Relaxed structures: RhNbO4

Films of RhNbO4 with (010) faces were cut to different thicknesses. Each has the bulk's composition, and bare surfaces. Indices refer to the conventional cell of the ordered crystal (P2/c). The in-plane lattice was held at the bulk's, and all atoms relaxed.

RhNbO4 (P2/c), relaxed in PBEsol:
{"group": "P2/c", "cell": {"a": 4.479, "b": 5.686, "c": 5.106, "beta": 91.14}, "sites": [["Nb", "2f", 0.5, 0.3338, 0.25], ["O", "4g", 0.2327, 0.1175, 0.4194], ["O", "4g", 0.2702, 0.3889, 0.9209], ["Rh", "2e", 0, 0.1431, 0.75]]}

RhNbO4 (P2/c), relaxed in r2SCAN:
{"group": "P2/c", "cell": {"a": 4.539, "b": 5.695, "c": 5.111, "beta": 90.96}, "sites": [["Nb", "2f", 0.5, 0.3315, 0.25], ["O", "4g", 0.2337, 0.1171, 0.4175], ["O", "4g", 0.2728, 0.3895, 0.9232], ["Rh", "2e", 0, 0.1445, 0.75]]}

RhNbO4 (P2/c), relaxed in r2SCAN+D3(BJ):
{"group": "P2/c", "cell": {"a": 4.519, "b": 5.687, "c": 5.1, "beta": 91.1}, "sites": [["Nb", "2f", 0.5, 0.3313, 0.25], ["O", "4g", 0.2341, 0.1169, 0.4181], ["O", "4g", 0.2717, 0.3902, 0.9229], ["Rh", "2e", 0, 0.1447, 0.75]]}

The (010) surface of RhNbO4 (P2/c), 5.7 Å film, relaxed in HSE06:
12
Lattice="5.076 0.012 0 -0.0776 4.5486 0 0 0 17.4227" pbc="T T F"
O 2.436 1.239 6.429
O 0.024 3.315 6.429
Nb 3.768 2.283 7.127
Rh 1.269 0.003 7.791
O 4.712 1.072 8.206
O 2.824 3.495 8.206
O 2.174 1.066 9.217
O 0.286 3.489 9.217
Rh 3.807 0.009 9.632
Nb 1.23 2.277 10.295
O 4.974 1.245 10.993
O 2.562 3.321 10.993

The (010) surface of RhNbO4 (P2/c), 5.7 Å film, relaxed in PBEsol:
12
Lattice="5.1061 -0.0001 0 -0.0887 4.4781 0 0 0 17.4227" pbc="T T F"
O 2.425 1.194 6.415
O 0.039 3.284 6.415
Nb 3.785 2.239 7.116
Rh 1.277 0 7.783
O 4.752 1.046 8.203
O 2.819 3.432 8.203
O 2.199 1.046 9.22
O 0.266 3.432 9.22
Rh 3.83 0 9.64
Nb 1.232 2.239 10.307
O 4.978 1.194 11.007
O 2.592 3.284 11.007

The (010) surface of RhNbO4 (P2/c), 5.7 Å film, relaxed in r2SCAN:
12
Lattice="5.1108 0.0071 0 -0.0825 4.5382 0 0 0 17.4227" pbc="T T F"
O 2.447 1.226 6.409
O 0.026 3.316 6.409
Nb 3.792 2.274 7.119
Rh 1.278 0.002 7.779
O 4.753 1.071 8.208
O 2.831 3.478 8.208
O 2.198 1.068 9.215
O 0.275 3.474 9.215
Rh 3.833 0.005 9.644
Nb 1.236 2.271 10.303
O 5.003 1.229 11.014
O 2.581 3.32 11.014

The (010) surface of RhNbO4 (P2/c), 5.7 Å film, relaxed in r2SCAN+D3(BJ):
12
Lattice="5.1002 0.0008 0 -0.088 4.5188 0 0 0 17.4227" pbc="T T F"
O 2.436 1.213 6.401
O 0.026 3.306 6.401
Nb 3.781 2.26 7.113
Rh 1.275 0 7.776
O 4.741 1.062 8.205
O 2.821 3.458 8.205
O 2.191 1.062 9.218
O 0.271 3.458 9.218
Rh 3.825 0.001 9.646
Nb 1.231 2.26 10.309
O 4.986 1.213 11.021
O 2.576 3.306 11.021

The (010) surface of RhNbO4 (P2/c), 11.4 Å film, relaxed in HSE06:
24
Lattice="5.076 0.012 0 -0.0776 4.5486 0 0 0 23.1089" pbc="T T F"
O 2.405 1.224 6.46
O 0.056 3.331 6.46
Nb 3.768 2.283 7.096
Rh 1.269 0.003 7.855
O 4.701 1.082 8.177
O 2.835 3.485 8.177
O 2.096 1.054 9.37
O 0.364 3.501 9.37
Rh 3.807 0.009 9.587
Nb 1.23 2.277 10.571
O 4.68 1.265 10.948
O 2.856 3.301 10.948
O 2.142 1.259 12.16
O 0.318 3.295 12.16
Nb 3.768 2.283 12.538
Rh 1.269 0.003 13.522
O 4.634 1.06 13.739
O 2.902 3.507 13.739
O 2.163 1.076 14.932
O 0.297 3.479 14.932
Rh 3.807 0.009 15.253
Nb 1.23 2.277 16.013
O 4.943 1.23 16.649
O 2.594 3.337 16.649

The (010) surface of RhNbO4 (P2/c), 11.4 Å film, relaxed in PBEsol:
24
Lattice="5.1061 -0.0001 0 -0.0887 4.4781 0 0 0 23.1089" pbc="T T F"
O 2.393 1.18 6.43
O 0.072 3.298 6.43
Nb 3.785 2.239 7.067
Rh 1.277 0 7.831
O 4.743 1.055 8.154
O 2.827 3.423 8.154
O 2.117 1.028 9.356
O 0.347 3.45 9.356
Rh 3.83 0 9.565
Nb 1.232 2.239 10.585
O 4.687 1.213 10.946
O 2.883 3.265 10.946
O 2.134 1.213 12.163
O 0.33 3.265 12.163
Nb 3.785 2.239 12.524
Rh 1.277 0 13.544
O 4.67 1.028 13.752
O 2.9 3.45 13.752
O 2.19 1.055 14.955
O 0.274 3.423 14.955
Rh 3.83 0 15.278
Nb 1.232 2.239 16.042
O 4.946 1.18 16.679
O 2.625 3.298 16.679

The (010) surface of RhNbO4 (P2/c), 11.4 Å film, relaxed in r2SCAN:
24
Lattice="5.1108 0.0071 0 -0.0825 4.5382 0 0 0 23.1089" pbc="T T F"
O 2.414 1.21 6.418
O 0.059 3.331 6.418
Nb 3.792 2.274 7.065
Rh 1.278 0.002 7.824
O 4.741 1.081 8.155
O 2.843 3.468 8.155
O 2.115 1.052 9.352
O 0.358 3.49 9.352
Rh 3.833 0.005 9.571
Nb 1.236 2.271 10.57
O 4.706 1.247 10.948
O 2.878 3.301 10.948
O 2.151 1.244 12.161
O 0.322 3.298 12.161
Nb 3.792 2.274 12.539
Rh 1.278 0.002 13.538
O 4.67 1.055 13.757
O 2.914 3.493 13.757
O 2.185 1.077 14.954
O 0.288 3.465 14.954
Rh 3.833 0.005 15.285
Nb 1.236 2.271 16.044
O 4.969 1.214 16.69
O 2.615 3.335 16.69

The (010) surface of RhNbO4 (P2/c), 11.4 Å film, relaxed in r2SCAN+D3(BJ):
24
Lattice="5.1002 0.0008 0 -0.088 4.5188 0 0 0 23.1089" pbc="T T F"
O 2.404 1.197 6.413
O 0.058 3.322 6.413
Nb 3.781 2.26 7.062
Rh 1.275 0 7.823
O 4.731 1.073 8.156
O 2.831 3.447 8.156
O 2.111 1.045 9.353
O 0.352 3.474 9.353
Rh 3.825 0.001 9.573
Nb 1.231 2.26 10.57
O 4.693 1.232 10.953
O 2.869 3.288 10.953
O 2.143 1.231 12.156
O 0.319 3.288 12.156
Nb 3.781 2.26 12.539
Rh 1.275 0 13.536
O 4.661 1.046 13.756
O 2.902 3.474 13.756
O 2.181 1.073 14.953
O 0.281 3.446 14.953
Rh 3.825 0.001 15.285
Nb 1.231 2.26 16.047
O 4.954 1.197 16.696
O 2.608 3.323 16.696

The (010) surface of RhNbO4 (P2/c), 17.1 Å film, relaxed in HSE06:
36
Lattice="5.076 0.012 0 -0.0776 4.5486 0 0 0 28.7952" pbc="T T F"
O 2.403 1.223 6.477
O 0.057 3.331 6.477
Nb 3.768 2.283 7.111
Rh 1.269 0.003 7.874
O 4.701 1.082 8.191
O 2.835 3.485 8.191
O 2.095 1.055 9.389
O 0.365 3.5 9.389
Rh 3.807 0.009 9.598
Nb 1.23 2.277 10.594
O 4.679 1.267 10.958
O 2.858 3.3 10.958
O 2.132 1.256 12.192
O 0.328 3.299 12.192
Nb 3.768 2.283 12.538
Rh 1.269 0.003 13.574
O 4.633 1.069 13.739
O 2.904 3.497 13.739
O 2.095 1.063 15.056
O 0.366 3.491 15.056
Rh 3.807 0.009 15.222
Nb 1.23 2.277 16.257
O 4.67 1.262 16.604
O 2.866 3.305 16.604
O 2.141 1.261 17.838
O 0.32 3.294 17.838
Nb 3.768 2.283 18.201
Rh 1.269 0.003 19.197
O 4.633 1.061 19.406
O 2.903 3.506 19.406
O 2.163 1.076 20.604
O 0.297 3.479 20.604
Rh 3.807 0.009 20.922
Nb 1.23 2.277 21.684
O 4.942 1.229 22.318
O 2.595 3.337 22.318

The (010) surface of RhNbO4 (P2/c), 17.1 Å film, relaxed in PBEsol:
36
Lattice="5.1061 -0.0001 0 -0.0887 4.4781 0 0 0 28.7952" pbc="T T F"
O 2.392 1.179 6.43
O 0.073 3.299 6.43
Nb 3.785 2.239 7.066
Rh 1.277 0 7.833
O 4.744 1.056 8.152
O 2.827 3.422 8.152
O 2.116 1.03 9.36
O 0.348 3.448 9.36
Rh 3.83 0 9.56
Nb 1.232 2.239 10.593
O 4.686 1.213 10.938
O 2.884 3.265 10.938
O 2.127 1.209 12.177
O 0.338 3.269 12.177
Nb 3.785 2.239 12.509
Rh 1.277 0 13.577
O 4.674 1.04 13.734
O 2.896 3.438 13.734
O 2.121 1.04 15.061
O 0.343 3.438 15.061
Rh 3.83 0 15.218
Nb 1.232 2.239 16.286
O 4.68 1.209 16.618
O 2.891 3.269 16.618
O 2.133 1.213 17.857
O 0.331 3.265 17.857
Nb 3.785 2.239 18.202
Rh 1.277 0 19.235
O 4.669 1.03 19.435
O 2.901 3.448 19.435
O 2.191 1.056 20.644
O 0.274 3.422 20.644
Rh 3.83 0 20.962
Nb 1.232 2.239 21.73
O 4.945 1.179 22.365
O 2.626 3.299 22.365

The (010) surface of RhNbO4 (P2/c), 17.1 Å film, relaxed in r2SCAN:
36
Lattice="5.1108 0.0071 0 -0.0825 4.5382 0 0 0 28.7952" pbc="T T F"
O 2.413 1.21 6.415
O 0.06 3.332 6.415
Nb 3.792 2.274 7.059
Rh 1.278 0.002 7.821
O 4.741 1.08 8.148
O 2.843 3.468 8.148
O 2.114 1.053 9.351
O 0.359 3.489 9.351
Rh 3.833 0.005 9.562
Nb 1.236 2.271 10.573
O 4.705 1.248 10.936
O 2.879 3.301 10.936
O 2.142 1.24 12.171
O 0.331 3.301 12.171
Nb 3.792 2.274 12.519
Rh 1.278 0.002 13.568
O 4.67 1.066 13.736
O 2.914 3.483 13.736
O 2.115 1.062 15.059
O 0.358 3.48 15.059
Rh 3.833 0.005 15.227
Nb 1.236 2.271 16.276
O 4.698 1.244 16.624
O 2.886 3.305 16.624
O 2.15 1.245 17.859
O 0.323 3.297 17.859
Nb 3.792 2.274 18.222
Rh 1.278 0.002 19.233
O 4.669 1.056 19.444
O 2.914 3.492 19.444
O 2.185 1.077 20.647
O 0.287 3.465 20.647
Rh 3.833 0.005 20.974
Nb 1.236 2.271 21.737
O 4.968 1.213 22.381
O 2.616 3.336 22.381

The (010) surface of RhNbO4 (P2/c), 17.1 Å film, relaxed in r2SCAN+D3(BJ):
36
Lattice="5.1002 0.0008 0 -0.088 4.5188 0 0 0 28.7952" pbc="T T F"
O 2.403 1.196 6.413
O 0.059 3.323 6.413
Nb 3.781 2.26 7.06
Rh 1.275 0 7.825
O 4.731 1.073 8.153
O 2.831 3.447 8.153
O 2.11 1.046 9.356
O 0.352 3.473 9.356
Rh 3.825 0.001 9.568
Nb 1.231 2.26 10.577
O 4.692 1.232 10.944
O 2.871 3.288 10.944
O 2.134 1.228 12.17
O 0.328 3.292 12.17
Nb 3.781 2.26 12.522
Rh 1.275 0 13.569
O 4.662 1.057 13.738
O 2.9 3.463 13.738
O 2.112 1.057 15.058
O 0.35 3.462 15.058
Rh 3.825 0.001 15.227
Nb 1.231 2.26 16.273
O 4.684 1.228 16.625
O 2.878 3.292 16.625
O 2.141 1.232 17.851
O 0.321 3.287 17.851
Nb 3.781 2.26 18.219
Rh 1.275 0 19.228
O 4.66 1.047 19.44
O 2.902 3.473 19.44
O 2.181 1.073 20.642
O 0.281 3.446 20.642
Rh 3.825 0.001 20.971
Nb 1.231 2.26 21.735
O 4.953 1.197 22.382
O 2.609 3.323 22.382
